Relaxed structures: Ge5Se4Te

Hydrostatic pressure was applied to Ge5Se4Te. The atoms and the lattice relaxed at each pressure.

Ge5Se4Te (C2/m), unstable to distortion according to a learned potential, relaxed in PBEsol (GPAW):
{"group": "C2/m", "cell": {"a": 13.178, "b": 3.979, "c": 9.737, "beta": 119.45}, "sites": [["Ge", "2b", 0, 0.5, 0], ["Ge", "4i", 0.1046, 0, 0.3917], ["Ge", "4i", 0.2042, 0.5, 0.8086], ["Se", "4i", 0.0952, 0, 0.8957], ["Se", "4i", 0.2034, 0.5, 0.2947], ["Te", "2d", 0, 0.5, 0.5]]}

Ge5Se4Te (C2/m), unstable to distortion according to a learned potential, relaxed in LAK (VASP):
{"group": "C2/m", "cell": {"a": 13.953, "b": 4.117, "c": 10.302, "beta": 119.35}, "sites": [["Ge", "2b", 0, 0.5, 0], ["Ge", "4i", 0.08, 0, 0.3635], ["Ge", "4i", 0.2131, 0.5, 0.7917], ["Se", "4i", 0.0887, 0, 0.8925], ["Se", "4i", 0.199, 0.5, 0.2831], ["Te", "2d", 0, 0.5, 0.5]]}

Ge5Se4Te (C2/m), unstable to distortion according to a learned potential, relaxed in LDA (SIESTA):
{"group": "C2/m", "cell": {"a": 13.217, "b": 3.994, "c": 9.769, "beta": 119.45}, "sites": [["Ge", "2b", 0, 0.5, 0], ["Ge", "4i", 0.1048, 0, 0.3925], ["Ge", "4i", 0.2037, 0.5, 0.8084], ["Se", "4i", 0.0949, 0, 0.8953], ["Se", "4i", 0.2035, 0.5, 0.2946], ["Te", "2d", 0, 0.5, 0.5]]}

Ge5Se4Te (C2/m), at 0.5 GPa, relaxed in PBEsol (GPAW):
{"group": "C2/m", "cell": {"a": 13.145, "b": 3.969, "c": 9.709, "beta": 119.45}, "sites": [["Ge", "2b", 0, 0.5, 0], ["Ge", "4i", 0.1049, 0, 0.3921], ["Ge", "4i", 0.2041, 0.5, 0.8088], ["Se", "4i", 0.0952, 0, 0.8957], ["Se", "4i", 0.2035, 0.5, 0.2948], ["Te", "2d", 0, 0.5, 0.5]]}

Ge5Se4Te (C2/m), at 0.5 GPa, relaxed in LDA (SIESTA):
{"group": "C2/m", "cell": {"a": 13.19, "b": 3.984, "c": 9.744, "beta": 119.45}, "sites": [["Ge", "2b", 0, 0.5, 0], ["Ge", "4i", 0.105, 0, 0.3927], ["Ge", "4i", 0.2037, 0.5, 0.8086], ["Se", "4i", 0.0949, 0, 0.8953], ["Se", "4i", 0.2035, 0.5, 0.2945], ["Te", "2d", 0, 0.5, 0.5]]}

Ge5Se4Te (C2/m), at 1 GPa, relaxed in r2SCAN (VASP) (doubtful):
{"group": "C2/m", "cell": {"a": 13.261, "b": 4.006, "c": 9.812, "beta": 119.43}, "sites": [["Ge", "2b", 0, 0.5, 0], ["Ge", "4i", 0.1017, 0, 0.3876], ["Ge", "4i", 0.2048, 0.5, 0.8065], ["Se", "4i", 0.0945, 0, 0.8947], ["Se", "4i", 0.2025, 0.5, 0.2929], ["Te", "2d", 0, 0.5, 0.5]]}

Ge5Se4Te (C2/m), at 1 GPa, relaxed in PBEsol (GPAW):
{"group": "C2/m", "cell": {"a": 13.114, "b": 3.959, "c": 9.686, "beta": 119.45}, "sites": [["Ge", "2b", 0, 0.5, 0], ["Ge", "4i", 0.105, 0, 0.3923], ["Ge", "4i", 0.2041, 0.5, 0.8089], ["Se", "4i", 0.0952, 0, 0.8957], ["Se", "4i", 0.2036, 0.5, 0.2947], ["Te", "2d", 0, 0.5, 0.5]]}

Ge5Se4Te (C2/m), at 1 GPa, relaxed in LDA (SIESTA):
{"group": "C2/m", "cell": {"a": 13.159, "b": 3.975, "c": 9.719, "beta": 119.44}, "sites": [["Ge", "2b", 0, 0.5, 0], ["Ge", "4i", 0.1051, 0, 0.3929], ["Ge", "4i", 0.2037, 0.5, 0.8087], ["Se", "4i", 0.0949, 0, 0.8953], ["Se", "4i", 0.2036, 0.5, 0.2945], ["Te", "2d", 0, 0.5, 0.5]]}

Ge5Se4Te (C2/m), at 1.5 GPa, relaxed in r2SCAN (VASP) (doubtful):
{"group": "C2/m", "cell": {"a": 13.228, "b": 3.996, "c": 9.783, "beta": 119.43}, "sites": [["Ge", "2b", 0, 0.5, 0], ["Ge", "4i", 0.1021, 0, 0.3882], ["Ge", "4i", 0.2047, 0.5, 0.8068], ["Se", "4i", 0.0945, 0, 0.8949], ["Se", "4i", 0.2026, 0.5, 0.2932], ["Te", "2d", 0, 0.5, 0.5]]}

Ge5Se4Te (C2/m), at 1.5 GPa, relaxed in PBEsol (GPAW):
{"group": "C2/m", "cell": {"a": 13.083, "b": 3.95, "c": 9.663, "beta": 119.44}, "sites": [["Ge", "2b", 0, 0.5, 0], ["Ge", "4i", 0.1052, 0, 0.3924], ["Ge", "4i", 0.204, 0.5, 0.8091], ["Se", "4i", 0.0951, 0, 0.8957], ["Se", "4i", 0.2036, 0.5, 0.2947], ["Te", "2d", 0, 0.5, 0.5]]}

Ge5Se4Te (C2/m), at 1.5 GPa, relaxed in LDA (SIESTA):
{"group": "C2/m", "cell": {"a": 13.128, "b": 3.966, "c": 9.695, "beta": 119.44}, "sites": [["Ge", "2b", 0, 0.5, 0], ["Ge", "4i", 0.1053, 0, 0.3931], ["Ge", "4i", 0.2037, 0.5, 0.8088], ["Se", "4i", 0.0949, 0, 0.8953], ["Se", "4i", 0.2036, 0.5, 0.2945], ["Te", "2d", 0, 0.5, 0.5]]}

Ge5Se4Te (C2/m), at 2 GPa, relaxed in r2SCAN (VASP) (doubtful):
{"group": "C2/m", "cell": {"a": 13.194, "b": 3.986, "c": 9.757, "beta": 119.43}, "sites": [["Ge", "2b", 0, 0.5, 0], ["Ge", "4i", 0.1024, 0, 0.3888], ["Ge", "4i", 0.2046, 0.5, 0.8071], ["Se", "4i", 0.0946, 0, 0.895], ["Se", "4i", 0.2028, 0.5, 0.2934], ["Te", "2d", 0, 0.5, 0.5]]}

Ge5Se4Te (C2/m), at 2 GPa, relaxed in PBEsol (GPAW):
{"group": "C2/m", "cell": {"a": 13.052, "b": 3.942, "c": 9.64, "beta": 119.44}, "sites": [["Ge", "2b", 0, 0.5, 0], ["Ge", "4i", 0.1054, 0, 0.3926], ["Ge", "4i", 0.204, 0.5, 0.8092], ["Se", "4i", 0.0951, 0, 0.8957], ["Se", "4i", 0.2037, 0.5, 0.2947], ["Te", "2d", 0, 0.5, 0.5]]}

Ge5Se4Te (C2/m), at 2 GPa, relaxed in LAK (VASP):
{"group": "C2/m", "cell": {"a": 13.553, "b": 4.068, "c": 10.065, "beta": 119.2}, "sites": [["Ge", "2b", 0, 0.5, 0], ["Ge", "4i", 0.0897, 0, 0.3717], ["Ge", "4i", 0.2085, 0.5, 0.7985], ["Se", "4i", 0.0924, 0, 0.8932], ["Se", "4i", 0.1996, 0.5, 0.2868], ["Te", "2d", 0, 0.5, 0.5]]}

Ge5Se4Te (C2/m), at 2 GPa, relaxed in LDA (SIESTA):
{"group": "C2/m", "cell": {"a": 13.098, "b": 3.957, "c": 9.671, "beta": 119.43}, "sites": [["Ge", "2b", 0, 0.5, 0], ["Ge", "4i", 0.1054, 0, 0.3932], ["Ge", "4i", 0.2036, 0.5, 0.8089], ["Se", "4i", 0.0949, 0, 0.8954], ["Se", "4i", 0.2036, 0.5, 0.2945], ["Te", "2d", 0, 0.5, 0.5]]}
